Relaxed structures from a DFT study of Cu on Ga's site in Ga2O3 (C2/m)

They can include metastable forms and reference structures, such as a clean host or a free molecule. Learned potentials proposed many of the starting structures, and made any amorphous part.

A periodic cell (CuGa31O48, charge -2), relaxed in r2SCAN:
80
Lattice="7.5168 1.5199 -5.6385 -6.1282 7.5993 -0.0024 4.7396 7.5993 5.6432" pbc="T T T"
O 3.42 6.088 -5.287
Ga 5.299 3.038 -4.588
Ga 5.317 6.068 -4.602
O 7.117 3.077 -4.326
O 0.988 7.557 -4.307
Ga 8.203 4.452 -3.991
Ga 2.078 6.184 -3.97
Cu 2.201 9.126 -3.919
O 4.859 1.517 -3.442
O 4.883 4.576 -3.429
O 5.001 7.585 -3.441
O 2.569 3.047 -2.194
O 2.577 6.09 -2.187
O 8.668 7.594 -2.226
O 2.574 12.146 -2.216
O 2.682 9.119 -2.061
Ga 5.42 4.554 -1.678
Ga -0.696 6.081 -1.693
Ga 5.397 7.595 -1.657
Ga -0.671 9.122 -1.715
Ga 5.399 10.627 -1.66
O 0.308 4.567 -1.378
O 6.416 6.075 -1.383
O 0.303 7.596 -1.384
O 6.407 9.111 -1.368
O 0.305 10.646 -1.384
O 6.405 12.149 -1.363
Ga 8.328 6.063 -1.074
Ga 8.322 9.113 -1.059
Ga 2.224 10.622 -1.051
Ga 2.236 1.501 -1.042
Ga 2.214 4.568 -1.039
Ga 2.222 7.621 -1.042
O -2 6.044 -0.369
O 10.179 9.12 -0.378
O -1.984 9.157 -0.377
O 4.065 13.655 -0.385
O 4.101 4.569 -0.349
O 4.12 7.581 -0.295
O 4.119 10.658 -0.304
O -4.006 7.606 0.231
O 8.153 7.589 0.326
O 2.034 12.151 0.345
O 2.051 3.045 0.353
O 2.037 6.084 0.367
O 2.036 9.117 0.428
O 8.149 10.645 0.35
Ga -2.243 7.596 1.026
Ga -2.198 10.642 1.028
Ga 3.942 12.168 1.046
Ga 3.914 15.198 1.045
Ga 3.925 6.089 1.074
Ga 3.918 9.123 1.085
O -0.289 4.515 1.37
O 5.844 6.083 1.364
O -0.315 7.585 1.36
O 5.84 9.145 1.377
O -0.293 10.656 1.374
O 5.845 12.194 1.406
Ga 0.668 6.05 1.64
Ga 6.831 7.615 1.644
Ga 0.662 9.111 1.669
Ga 6.836 10.675 1.679
Ga 0.719 12.168 1.662
O 3.577 4.561 2.206
O -2.507 9.129 2.193
O 3.57 10.656 2.226
O 3.49 13.655 2.203
O 3.593 7.602 2.251
O 1.132 9.124 3.439
O 1.15 12.164 3.44
O 1.208 15.197 3.388
Ga 4.065 7.604 4.046
Ga 4.045 10.644 4.002
Ga -2.091 12.158 3.984
O 5.061 9.134 4.235
O -1.08 13.669 4.234
Ga 0.794 10.651 4.605
Ga 0.828 13.703 4.608
O 2.674 10.66 5.261

A periodic cell (CuGa31O48, atomic moments summing to 1.9 μB), relaxed in r2SCAN:
80
Lattice="7.5168 1.5199 -5.6385 -6.1282 7.5993 -0.0024 4.7396 7.5993 5.6432" pbc="T T T"
O 3.431 6.072 -5.29
Ga 5.324 3.042 -4.593
Ga 5.318 6.084 -4.596
O 7.224 3.088 -4.263
O 1.095 7.555 -4.278
Ga 8.231 4.575 -3.97
Ga 2.099 6.066 -3.98
Cu 2.115 9.119 -3.974
O 4.944 1.522 -3.44
O 4.945 4.567 -3.438
O 4.948 7.604 -3.434
O 2.57 3.039 -2.202
O 2.567 6.073 -2.202
O 8.698 7.606 -2.199
O 2.494 9.126 -2.194
O 2.572 12.17 -2.197
Ga 5.417 4.566 -1.665
Ga -0.709 6.074 -1.669
Ga 5.432 7.6 -1.662
Ga -0.697 9.119 -1.674
Ga 5.432 10.634 -1.666
O 0.296 4.559 -1.377
O 6.425 6.08 -1.372
O 0.289 7.592 -1.377
O 6.431 9.118 -1.372
O 0.287 10.647 -1.374
O 6.425 12.154 -1.379
Ga 2.203 1.523 -1.043
Ga 2.204 4.557 -1.043
Ga 8.335 6.088 -1.04
Ga 2.192 7.579 -1.04
Ga 8.342 9.126 -1.039
Ga 2.191 10.663 -1.036
O 4.091 4.567 -0.352
O -2.037 6.08 -0.355
O 4.086 7.609 -0.363
O -2.032 9.118 -0.357
O 4.088 10.631 -0.365
O 4.093 13.674 -0.354
O 10.225 9.121 -0.35
O -4.099 7.595 0.32
O 2.034 9.12 0.347
O 2.042 3.045 0.352
O 2.036 6.084 0.358
O 8.167 7.6 0.356
O 8.17 10.64 0.354
O 2.035 12.162 0.357
Ga -2.208 7.596 1.04
Ga 3.928 9.121 1.043
Ga -2.205 10.638 1.039
Ga 3.929 12.159 1.043
Ga 3.933 15.201 1.046
Ga 3.924 6.082 1.05
O -0.295 4.574 1.378
O 5.833 6.086 1.375
O -0.298 7.607 1.373
O 5.836 9.119 1.374
O -0.297 10.645 1.371
O 5.834 12.145 1.373
Ga 0.7 6.089 1.667
Ga 6.837 7.603 1.668
Ga 0.699 9.126 1.66
Ga 6.84 10.635 1.666
Ga 0.701 12.165 1.665
O 3.563 4.558 2.202
O 3.572 7.603 2.206
O -2.568 9.114 2.199
O 3.565 10.64 2.2
O 3.558 13.677 2.202
O 1.18 9.122 3.432
O 1.179 12.157 3.437
O 1.18 15.196 3.44
Ga 4.045 7.596 3.986
Ga 4.038 10.638 3.975
Ga -2.096 12.151 3.973
O 5.037 9.122 4.266
O -1.096 13.668 4.26
Ga 0.817 10.637 4.597
Ga 0.808 13.671 4.599
O 2.707 10.643 5.284

A periodic cell (CuGa31O48, charge +2), relaxed in r2SCAN:
80
Lattice="7.5168 1.5199 -5.6385 -6.1282 7.5993 -0.0024 4.7396 7.5993 5.6432" pbc="T T T"
O 3.452 6.09 -5.311
Cu 1.959 9.727 -4.889
Ga 5.338 6.094 -4.599
Ga 5.2 3.095 -4.544
O 1.136 7.569 -4.155
O 7.028 3.325 -4.125
Ga 8.291 4.659 -3.893
Ga 2.265 6.048 -3.919
O 4.933 1.541 -3.408
O 4.824 4.627 -3.399
O 4.939 7.6 -3.422
O 1.701 8.65 -3.443
O 2.552 3.021 -2.214
O 8.763 7.624 -2.165
O 2.578 6.065 -2.13
O 2.629 12.183 -2.122
Ga 5.424 4.573 -1.661
Ga 5.444 7.583 -1.664
Ga -0.599 9.128 -1.679
Ga 5.438 10.626 -1.662
Ga -0.648 6.06 -1.624
Ga 5.433 13.654 -1.615
O 6.453 6.075 -1.353
O 0.373 7.596 -1.367
O 0.368 10.669 -1.381
O 6.437 12.135 -1.368
O 0.327 4.522 -1.329
O 6.43 9.107 -1.348
Ga 2.4 1.473 -1.147
Ga 2.224 4.497 -1.008
Ga 8.365 6.136 -0.994
Ga 8.339 9.141 -1.033
Ga 2.178 7.438 -0.874
Ga 2.165 10.842 -0.835
O 4.056 7.643 -0.393
O -1.942 9.13 -0.364
O 4.066 10.621 -0.363
O 4.103 4.54 -0.333
O -1.979 6.069 -0.341
O 10.244 9.134 -0.299
O 4.125 13.71 -0.279
O -3.977 7.549 0.186
O 2.029 9.138 0.243
O 8.138 10.638 0.345
O 2.057 3.002 0.385
O 2.046 6.028 0.435
O 8.162 7.622 0.356
O 2.066 12.231 0.468
Ga 3.944 9.129 1.027
Ga 3.923 6.028 1.092
Ga -2.2 7.579 1.058
Ga -2.189 10.608 1.067
Ga 3.974 12.203 1.142
Ga 3.863 15.23 1.095
O -0.289 4.602 1.437
O 5.803 6.088 1.361
O -0.276 7.616 1.376
O 5.817 9.122 1.421
O -0.274 10.639 1.358
O 5.88 12.207 1.397
Ga 6.812 7.598 1.625
Ga 0.693 6.109 1.732
Ga 0.715 9.129 1.66
Ga 6.807 10.648 1.654
Ga 0.657 12.18 1.702
O 3.579 4.522 2.246
O 3.559 7.615 2.185
O -2.586 9.083 2.213
O 3.654 10.612 2.252
O 3.611 13.714 2.259
O 1.217 9.117 3.425
O 1.195 12.153 3.437
O 1.225 15.161 3.356
Ga 3.978 7.538 3.954
Ga 4.071 10.598 4.056
O -1.094 13.67 4.295
O 5.067 9.012 4.557
Ga 0.827 10.641 4.58
Ga 0.859 13.665 4.558
O 2.689 10.645 5.296

A periodic cell (CuGa31O48, charge +2, atomic moments summing to 1.9 μB), relaxed in r2SCAN:
80
Lattice="7.5168 1.5199 -5.6385 -6.1282 7.5993 -0.0024 4.7396 7.5993 5.6432" pbc="T T T"
O 3.435 6.071 -5.291
Ga 5.286 3.02 -4.616
Ga 5.326 6.071 -4.608
O 7.23 3.001 -4.236
O 1.104 7.641 -4.235
Ga 8.253 4.552 -3.965
Ga 2.13 6.088 -3.971
Cu 2.18 9.121 -3.947
O 4.932 1.522 -3.438
O 4.975 4.542 -3.441
O 4.946 7.595 -3.449
O 2.566 3.044 -2.217
O 2.568 6.082 -2.194
O 8.701 7.597 -2.197
O 2.574 9.126 -2.179
O 2.575 12.161 -2.191
Ga 5.421 4.554 -1.657
Ga -0.689 6.082 -1.656
Ga 5.417 7.594 -1.67
Ga -0.694 9.116 -1.675
Ga 5.416 10.632 -1.675
O 0.298 4.558 -1.368
O 6.419 6.076 -1.365
O 0.308 7.602 -1.361
O 6.418 9.113 -1.375
O 0.307 10.637 -1.386
O 6.422 12.147 -1.385
Ga 2.209 1.526 -1.067
Ga 2.202 4.55 -1.039
Ga 8.327 6.087 -1.031
Ga 2.197 7.569 -0.991
Ga 8.319 9.119 -1.047
Ga 2.196 10.672 -0.991
O 4.087 4.557 -0.353
O -2.035 6.081 -0.36
O 4.086 7.609 -0.357
O -2.036 9.105 -0.369
O 4.091 10.637 -0.357
O 10.216 9.116 -0.343
O 4.096 13.691 -0.339
O 2.04 3.034 0.348
O -4.098 7.589 0.304
O 8.152 10.636 0.344
O 2.037 6.079 0.364
O 8.149 7.599 0.35
O 2.036 9.124 0.356
O 2.04 12.168 0.364
Ga -2.176 7.594 1.025
Ga 3.925 9.125 1.04
Ga -2.204 10.631 1.033
Ga 3.939 12.179 1.045
Ga 3.896 15.222 1.032
Ga 3.918 6.073 1.054
O -0.297 10.635 1.35
O -0.286 4.54 1.376
O 5.82 6.073 1.374
O -0.286 7.59 1.376
O 5.825 9.126 1.369
O 5.845 12.185 1.362
Ga 0.704 6.067 1.671
Ga 6.813 7.599 1.652
Ga 0.698 9.117 1.662
Ga 6.821 10.648 1.653
Ga 0.696 12.153 1.662
O 3.555 4.55 2.207
O 3.573 7.602 2.213
O -2.573 9.106 2.187
O 3.578 10.653 2.2
O 3.598 13.704 2.206
O 1.181 9.117 3.433
O 1.185 12.148 3.431
O 1.169 15.192 3.424
Ga 4.045 7.595 3.993
Ga 4.036 10.64 3.98
Ga -2.099 12.147 3.981
O 5.032 9.121 4.296
O -1.099 13.664 4.288
Ga 0.809 10.633 4.601
Ga 0.817 13.664 4.579
O 2.709 10.623 5.294

A periodic cell (CuGa31O48, charge +4), relaxed in r2SCAN:
80
Lattice="7.5168 1.5199 -5.6385 -6.1282 7.5993 -0.0024 4.7396 7.5993 5.6432" pbc="T T T"
O 3.443 6.116 -5.281
Ga 5.198 3.155 -4.674
Ga 5.343 6.112 -4.597
O 7.071 3.238 -4.236
O 0.944 7.399 -4.245
Ga 8.298 4.571 -3.942
Ga 2.18 6.07 -3.932
Cu 1.07 9.119 -3.879
O 2.86 9.107 -3.939
O 5.308 1.523 -3.449
O 4.885 4.603 -3.423
O 5.02 7.619 -3.425
O 2.623 3.042 -2.23
O 2.574 12.127 -2.161
O 2.596 6.098 -2.15
O 8.7 7.592 -2.147
Ga 5.419 4.546 -1.659
Ga -0.675 6.078 -1.642
Ga 5.437 7.588 -1.637
Ga -0.676 9.11 -1.55
Ga 5.44 10.641 -1.641
Ga 5.411 13.684 -1.608
O 0.321 4.552 -1.373
O 0.38 7.606 -1.429
O 6.423 9.116 -1.354
O 0.357 10.625 -1.428
O 6.412 6.057 -1.325
O 6.416 12.167 -1.321
Ga 2.199 1.588 -1.075
Ga 2.233 4.52 -1.03
Ga 8.301 6.091 -1.029
Ga 8.316 9.13 -1.034
Ga 2.161 7.425 -0.819
Ga 2.154 10.798 -0.839
O 4.051 7.626 -0.378
O 4.051 10.613 -0.38
O 4.109 4.533 -0.326
O -2.025 6.122 -0.344
O -2.045 9.083 -0.337
O 10.199 9.126 -0.333
O 4.042 13.64 -0.334
O 2.024 9.124 0.238
O 2.062 3.005 0.356
O 2.05 5.994 0.43
O -4.092 7.601 0.439
O 8.114 7.625 0.41
O 8.13 10.638 0.367
O 2.022 12.211 0.424
Ga 3.939 9.113 1.032
Ga 3.799 15.103 0.984
Ga 3.926 6.044 1.107
Ga -2.063 7.595 1.081
Ga -2.185 10.634 1.076
Ga 3.939 12.161 1.098
O -0.189 7.601 1.333
O -0.267 10.624 1.329
O -0.274 4.542 1.394
O 5.801 6.095 1.427
O 5.809 9.126 1.411
O 5.836 12.188 1.4
Ga 0.705 6.051 1.736
Ga 6.785 7.611 1.724
Ga 0.755 9.134 1.681
Ga 6.787 10.65 1.663
Ga 0.65 12.169 1.69
O 3.528 7.608 2.199
O -2.511 9.1 2.212
O 3.545 10.623 2.202
O 3.57 4.53 2.254
O 3.497 13.667 2.252
O 1.177 12.153 3.435
O 1.189 9.132 3.451
O 1.148 15.215 3.511
Ga 4.005 7.611 3.979
Ga 4.026 10.648 3.984
O 5.02 9.125 4.337
O -1.106 13.696 4.332
Ga 0.796 10.652 4.588
Ga 0.826 13.629 4.574
O 2.672 10.691 5.276

A periodic cell (CuGa31O48, charge -4), relaxed in r2SCAN:
80
Lattice="7.5168 1.5199 -5.6385 -6.1282 7.5993 -0.0024 4.7396 7.5993 5.6432" pbc="T T T"
O 3.424 6.09 -5.3
Ga 5.293 3.038 -4.598
Ga 5.324 6.064 -4.608
O 7.114 3.079 -4.371
O 0.982 7.553 -4.347
Ga 8.217 4.433 -3.998
Ga 2.093 6.202 -3.979
Cu 2.145 9.122 -3.879
O 4.858 1.518 -3.452
O 4.997 7.576 -3.452
O 4.886 4.567 -3.437
O 2.583 3.049 -2.199
O 2.598 6.095 -2.198
O 8.678 7.591 -2.234
O 2.591 12.14 -2.224
O 2.778 9.118 -2.056
Ga 5.429 4.551 -1.682
Ga -0.687 6.088 -1.695
Ga 5.388 7.596 -1.664
Ga -0.658 9.121 -1.727
Ga 5.389 10.623 -1.667
O 0.319 4.57 -1.385
O 6.424 6.076 -1.395
O 0.334 7.6 -1.405
O 6.413 9.11 -1.384
O 0.332 10.643 -1.407
O 6.412 12.147 -1.373
Ga 8.333 6.061 -1.082
Ga 8.325 9.113 -1.072
Ga 2.249 10.616 -1.057
Ga 2.248 1.498 -1.046
Ga 2.226 4.57 -1.048
Ga 2.252 7.625 -1.049
O -1.988 6.044 -0.37
O 10.18 9.121 -0.378
O -1.969 9.156 -0.386
O 4.069 13.658 -0.383
O 4.112 4.566 -0.349
O 4.135 7.575 -0.277
O 4.135 10.667 -0.287
O -4.009 7.607 0.23
O 2.055 3.04 0.338
O 8.151 7.59 0.315
O 8.146 10.648 0.335
O 2.038 12.152 0.331
O 2.04 6.08 0.353
O 2.038 9.115 0.408
Ga -2.255 7.594 1.026
Ga -2.194 10.642 1.021
Ga 3.946 12.174 1.047
Ga 3.905 15.199 1.036
Ga 3.925 6.09 1.08
Ga 3.917 9.125 1.091
O -0.283 4.5 1.369
O 5.844 6.082 1.367
O -0.321 7.579 1.35
O 5.84 9.149 1.377
O -0.289 10.657 1.366
O 5.85 12.209 1.413
Ga 0.672 6.044 1.632
Ga 6.835 7.617 1.64
Ga 0.665 9.105 1.655
Ga 6.84 10.682 1.674
Ga 0.731 12.168 1.657
O 3.571 4.558 2.202
O -2.51 9.133 2.182
O 3.564 10.662 2.227
O 3.49 13.664 2.199
O 3.585 7.604 2.258
O 1.143 9.125 3.428
O 1.164 12.167 3.437
O 1.224 15.197 3.384
Ga 4.049 10.645 4.001
Ga -2.09 12.157 3.98
Ga 4.071 7.604 4.051
O 5.077 9.135 4.215
O -1.065 13.667 4.217
Ga 0.8 10.652 4.593
Ga 0.838 13.708 4.607
O 2.678 10.659 5.262

A periodic cell (CuGa31O48, charge -1, atomic moments summing to 1 μB), relaxed in r2SCAN:
80
Lattice="7.5168 1.5199 -5.6385 -6.1282 7.5993 -0.0024 4.7396 7.5993 5.6432" pbc="T T T"
O 3.423 6.072 -5.291
Ga 5.357 3.033 -4.589
Ga 5.308 6.077 -4.6
O 7.207 3.066 -4.279
O 1.08 7.573 -4.28
Ga 8.205 4.529 -3.979
Ga 2.079 6.111 -3.976
Cu 2.275 9.121 -3.937
O 4.92 1.522 -3.439
O 4.927 4.567 -3.437
O 4.938 7.607 -3.443
O 2.573 3.045 -2.202
O 2.564 6.078 -2.193
O 8.689 7.606 -2.209
O 2.563 12.165 -2.2
O 2.476 9.122 -2.107
Ga 5.408 4.573 -1.669
Ga -0.71 6.071 -1.682
Ga 5.409 7.606 -1.665
Ga -0.675 9.124 -1.692
Ga 5.412 10.628 -1.669
O 0.298 4.561 -1.375
O 6.417 6.089 -1.384
O 6.422 9.116 -1.375
O 6.415 12.144 -1.374
O 0.272 7.585 -1.347
O 0.271 10.663 -1.344
Ga 2.221 1.51 -1.062
Ga 2.204 4.562 -1.04
Ga 8.335 6.084 -1.05
Ga 2.185 7.598 -1.032
Ga 8.341 9.121 -1.035
Ga 2.185 10.646 -1.032
O -2.026 6.058 -0.363
O -2.012 9.138 -0.368
O 10.221 9.118 -0.363
O 4.089 13.665 -0.365
O 4.088 4.576 -0.348
O 4.091 7.604 -0.34
O 4.092 10.637 -0.346
O -4.062 7.6 0.226
O 8.178 7.597 0.34
O 2.04 3.049 0.351
O 2.03 6.088 0.365
O 2.03 9.119 0.412
O 8.176 10.639 0.359
O 2.031 12.159 0.355
Ga -2.223 7.599 1.009
Ga -2.211 10.639 1.032
Ga 3.933 12.161 1.041
Ga 3.921 6.086 1.059
Ga 3.919 9.122 1.066
Ga 3.968 15.208 1.052
O -0.302 4.559 1.379
O 5.838 6.083 1.356
O -0.318 7.6 1.387
O 5.841 9.13 1.363
O -0.309 10.645 1.395
O 5.839 12.157 1.382
Ga 6.841 7.606 1.639
Ga 0.683 6.078 1.66
Ga 0.679 9.118 1.68
Ga 6.845 10.649 1.668
Ga 0.7 12.162 1.664
O 3.564 4.557 2.203
O 3.587 7.598 2.225
O -2.576 9.111 2.193
O 3.571 10.65 2.211
O 3.544 13.67 2.196
O 1.164 9.121 3.447
O 1.171 12.152 3.435
O 1.207 15.193 3.391
Ga 4.065 7.599 4.01
Ga 4.043 10.639 3.986
Ga -2.093 12.148 3.974
O 5.054 9.128 4.23
O -1.083 13.661 4.225
Ga 0.81 10.638 4.611
Ga 0.818 13.685 4.583
O 2.7 10.646 5.276

A periodic cell (CuGa31O48, charge +1, atomic moments summing to 2.8 μB), relaxed in r2SCAN:
80
Lattice="7.5168 1.5199 -5.6385 -6.1282 7.5993 -0.0024 4.7396 7.5993 5.6432" pbc="T T T"
O 3.43 6.082 -5.291
Ga 5.283 3.026 -4.607
Ga 5.323 6.079 -4.601
O 7.226 3.006 -4.25
O 1.093 7.642 -4.241
Ga 8.247 4.554 -3.965
Ga 2.112 6.093 -3.976
Cu 2.18 9.125 -3.958
O 4.927 1.523 -3.438
O 4.978 4.549 -3.443
O 4.948 7.602 -3.443
O 2.568 3.051 -2.215
O 2.571 6.087 -2.204
O 8.697 7.597 -2.2
O 2.52 9.125 -2.187
O 2.567 12.155 -2.194
Ga 5.42 4.56 -1.658
Ga -0.695 6.08 -1.661
Ga 5.43 7.595 -1.666
Ga -0.704 9.118 -1.675
Ga 5.429 10.636 -1.672
O 0.296 4.56 -1.374
O 6.42 6.076 -1.368
O 0.302 7.603 -1.383
O 6.422 9.117 -1.38
O 0.298 10.638 -1.39
O 6.423 12.156 -1.387
Ga 2.211 1.536 -1.069
Ga 8.326 9.121 -1.054
Ga 2.203 4.558 -1.047
Ga 8.328 6.088 -1.039
Ga 2.193 7.569 -1.01
Ga 2.187 10.674 -1.001
O 4.087 4.561 -0.354
O -2.035 6.083 -0.358
O 4.084 7.613 -0.364
O -2.039 9.112 -0.361
O 4.086 10.636 -0.366
O 10.216 9.12 -0.35
O 4.096 13.689 -0.347
O 2.036 3.029 0.348
O -4.094 7.595 0.313
O 2.035 9.123 0.347
O 8.152 10.642 0.345
O 2.036 6.074 0.357
O 8.15 7.602 0.351
O 2.037 12.173 0.365
Ga -2.181 7.596 1.037
Ga 3.927 9.125 1.047
Ga -2.205 10.637 1.041
Ga 3.931 12.169 1.044
Ga 3.894 15.22 1.031
Ga 3.922 6.078 1.052
O -0.289 4.542 1.379
O 5.823 6.081 1.387
O -0.283 7.592 1.365
O 5.829 9.13 1.381
O -0.297 10.638 1.359
O 5.836 12.184 1.367
Ga 0.704 6.067 1.669
Ga 6.817 7.606 1.658
Ga 0.699 9.12 1.662
Ga 6.822 10.654 1.657
Ga 0.693 12.161 1.665
O 3.555 4.555 2.202
O 3.57 7.603 2.206
O -2.576 9.107 2.192
O 3.572 10.649 2.198
O 3.592 13.702 2.202
O 1.181 9.118 3.43
O 1.19 12.151 3.433
O 1.172 15.197 3.434
Ga 4.038 7.596 3.982
Ga 4.035 10.642 3.973
Ga -2.099 12.151 3.97
O 5.031 9.121 4.293
O -1.1 13.67 4.297
Ga 0.812 10.632 4.591
Ga 0.819 13.662 4.576
O 2.709 10.63 5.292

A periodic cell (CuGa31O48, charge +3, atomic moments summing to 0.9 μB), relaxed in r2SCAN:
80
Lattice="7.5168 1.5199 -5.6385 -6.1282 7.5993 -0.0024 4.7396 7.5993 5.6432" pbc="T T T"
O 3.431 6.138 -5.289
Ga 5.211 3.179 -4.658
Ga 5.325 6.114 -4.585
O 7.07 3.239 -4.234
O 0.94 7.393 -4.201
Ga 8.276 4.572 -3.942
Ga 2.172 6.07 -3.922
Cu 1.051 9.119 -3.852
O 2.853 9.114 -3.901
O 5.296 1.525 -3.439
O 4.834 4.624 -3.424
O 5.015 7.634 -3.427
O 2.639 3.057 -2.245
O 2.587 12.128 -2.167
O 2.597 6.103 -2.139
O 8.716 7.59 -2.142
Ga 5.403 4.563 -1.679
Ga -0.683 6.076 -1.653
Ga 5.445 7.594 -1.64
Ga 5.446 10.638 -1.648
Ga 5.42 13.679 -1.606
Ga -0.679 9.116 -1.546
O 0.319 4.556 -1.374
O 0.364 7.606 -1.403
O 6.438 9.117 -1.353
O 0.345 10.636 -1.424
O 6.418 6.062 -1.349
O 6.422 12.161 -1.341
Ga 2.188 1.615 -1.121
Ga 2.234 4.53 -1.037
Ga 8.31 6.083 -1.036
Ga 8.335 9.128 -1.029
Ga 2.163 7.423 -0.817
Ga 2.157 10.807 -0.846
O 4.055 7.641 -0.385
O 4.056 10.599 -0.388
O 4.109 4.529 -0.323
O -2.047 6.141 -0.348
O -2.07 9.064 -0.346
O 10.212 9.127 -0.327
O 4.053 13.634 -0.33
O 2.02 9.126 0.229
O 2.053 2.995 0.35
O 2.055 5.995 0.438
O 8.126 7.627 0.414
O 8.14 10.637 0.362
O 2.02 12.211 0.418
O -4.127 7.607 0.541
Ga 3.951 9.113 1.029
Ga 3.814 15.08 1.003
Ga 3.932 6.037 1.123
Ga -2.028 7.595 1.081
Ga -2.194 10.63 1.081
Ga 3.939 12.17 1.119
O -0.166 7.596 1.338
O -0.271 10.613 1.327
O -0.284 4.55 1.399
O 5.811 6.091 1.412
O 5.826 9.125 1.409
O 5.835 12.188 1.408
Ga 6.794 10.658 1.649
Ga 0.715 6.04 1.744
Ga 6.793 7.603 1.72
Ga 0.767 9.137 1.683
Ga 0.65 12.161 1.673
O 3.542 7.607 2.195
O -2.502 9.089 2.204
O 3.55 10.618 2.193
O 3.566 4.526 2.254
O 3.448 13.653 2.264
O 1.206 9.123 3.449
O 1.179 12.124 3.415
O 1.125 15.21 3.523
Ga 4.014 7.611 3.984
Ga 4.025 10.649 3.978
O 5.027 9.129 4.306
O -1.1 13.694 4.314
Ga 0.817 13.591 4.525
Ga 0.797 10.639 4.578
O 2.673 10.702 5.273

A periodic cell (CuGa31O48, charge -2), relaxed in r2SCAN:
80
Lattice="7.5168 1.5199 -5.6385 -6.1282 7.5993 -0.0024 4.7396 7.5993 5.6432" pbc="T T T"
O 3.405 6.026 -5.307
Ga 5.341 3.025 -4.602
Ga 5.311 6.09 -4.591
O 1.126 7.609 -4.259
O 7.253 3.032 -4.25
Ga 8.25 4.557 -3.962
Ga 2.122 6.088 -3.968
Ga 2.173 9.121 -3.987
O 4.98 1.514 -3.448
O 4.962 4.52 -3.444
O 4.775 7.415 -3.364
O 2.535 3.05 -2.227
O 2.517 6.073 -2.183
O 8.709 7.592 -2.19
O 2.563 9.117 -2.189
O 2.55 12.178 -2.181
Ga 5.43 4.568 -1.67
Ga -0.714 6.078 -1.652
Ga 5.394 7.581 -1.689
Ga -0.705 9.145 -1.66
Ga 5.4 10.638 -1.701
O 0.301 4.557 -1.385
O 0.282 7.61 -1.373
O 6.401 9.11 -1.384
O 0.323 10.658 -1.384
O 6.431 12.14 -1.361
O 6.432 6.082 -1.338
Ga 8.325 9.116 -1.056
Ga 2.243 1.507 -1.038
Ga 2.199 4.553 -1.042
Ga 8.334 6.086 -1.03
Ga 2.191 7.599 -1.034
Ga 2.217 10.643 -1.042
O 4.094 4.597 -0.363
O -2.049 5.913 -0.419
O 10.24 9.108 -0.36
O -2.048 9.291 -0.435
O 4.109 13.681 -0.356
O 4.084 7.609 -0.334
O 4.096 10.643 -0.335
O 2.01 3.078 0.328
O -4.164 7.596 0.252
O 2.033 6.086 0.361
O 8.18 7.602 0.356
O 2.037 9.133 0.361
O 8.168 10.611 0.351
O 2.045 12.164 0.371
Ga 3.926 6.089 1.039
Ga 3.926 9.123 1.048
Ga -2.214 10.618 1.033
Ga 3.936 12.165 1.05
Ga 3.959 15.202 1.043
Cu -2.23 7.592 1.096
O -0.289 4.55 1.404
O 5.84 6.086 1.374
O -0.272 7.595 1.422
O 5.838 9.117 1.368
O -0.296 10.633 1.374
O 5.84 12.172 1.37
Ga 6.826 10.645 1.648
Ga 0.692 6.088 1.669
Ga 6.844 7.602 1.66
Ga 0.69 9.101 1.666
Ga 0.692 12.152 1.66
O 3.575 4.582 2.191
O 3.576 7.606 2.214
O 3.578 10.645 2.211
O 3.592 13.688 2.196
O -2.734 9.28 2.259
O 1.19 9.118 3.442
O 1.156 12.137 3.423
O 1.216 15.19 3.411
Ga 4.071 7.588 3.985
Ga 4.048 10.637 3.989
Ga -2.08 12.135 3.959
O 5.055 9.119 4.24
O -1.076 13.655 4.238
Ga 0.819 10.63 4.597
Ga 0.85 13.678 4.611
O 2.714 10.595 5.29

A periodic cell (CuGa31O48, atomic moments summing to 1.9 μB), relaxed in r2SCAN:
80
Lattice="7.5168 1.5199 -5.6385 -6.1282 7.5993 -0.0024 4.7396 7.5993 5.6432" pbc="T T T"
O 3.42 6.069 -5.293
Ga 5.32 3.04 -4.596
Ga 5.313 6.081 -4.602
O 7.231 3.036 -4.258
O 1.101 7.606 -4.265
Ga 8.222 4.561 -3.972
Ga 2.093 6.082 -3.978
Ga 2.113 9.119 -3.967
O 4.955 1.52 -3.437
O 4.953 4.562 -3.438
O 4.915 7.594 -3.444
O 2.567 3.041 -2.205
O 2.566 6.08 -2.203
O 8.696 7.599 -2.202
O 2.565 9.118 -2.192
O 2.568 12.158 -2.2
Ga 5.425 4.561 -1.664
Ga -0.695 6.077 -1.666
Ga 5.422 7.605 -1.674
Ga -0.696 9.117 -1.668
Ga 5.42 10.623 -1.676
O 0.299 4.557 -1.373
O 6.422 6.084 -1.381
O 0.296 7.597 -1.37
O 6.425 9.115 -1.372
O 0.295 10.64 -1.375
O 6.42 12.143 -1.385
Ga 2.208 1.521 -1.047
Ga 2.206 4.561 -1.042
Ga 8.334 6.082 -1.041
Ga 2.205 7.597 -1.038
Ga 8.336 9.118 -1.042
Ga 2.203 10.637 -1.039
O 4.093 4.563 -0.354
O -2.038 6.059 -0.362
O 4.094 7.599 -0.353
O -2.038 9.138 -0.363
O 4.093 10.635 -0.353
O 4.096 13.678 -0.352
O 10.225 9.118 -0.35
O -4.091 7.596 0.341
O 2.033 3.044 0.351
O 2.032 6.082 0.358
O 8.165 7.597 0.356
O 2.032 9.116 0.361
O 8.166 10.636 0.356
O 2.036 12.158 0.354
Ga 3.925 6.08 1.048
Cu -2.212 7.596 0.994
Ga 3.926 9.12 1.049
Ga -2.206 10.635 1.038
Ga 3.927 12.157 1.044
Ga 3.929 15.199 1.043
O -0.3 4.558 1.379
O 5.835 6.079 1.377
O -0.31 7.599 1.391
O 5.835 9.12 1.38
O -0.3 10.64 1.375
O 5.835 12.161 1.375
Ga 0.69 6.082 1.663
Ga 6.832 7.6 1.667
Ga 0.69 9.117 1.664
Ga 6.831 10.641 1.664
Ga 0.703 12.157 1.664
O 3.565 4.555 2.203
O 3.571 7.598 2.206
O -2.6 9.117 2.193
O 3.572 10.64 2.206
O 3.571 13.68 2.204
O 1.179 9.115 3.436
O 1.179 12.151 3.437
O 1.18 15.195 3.438
Ga 4.041 7.591 3.98
Ga 4.044 10.634 3.98
Ga -2.09 12.148 3.974
O 5.039 9.112 4.271
O -1.091 13.669 4.264
Ga 0.813 10.63 4.596
Ga 0.816 13.671 4.593
O 2.708 10.634 5.287
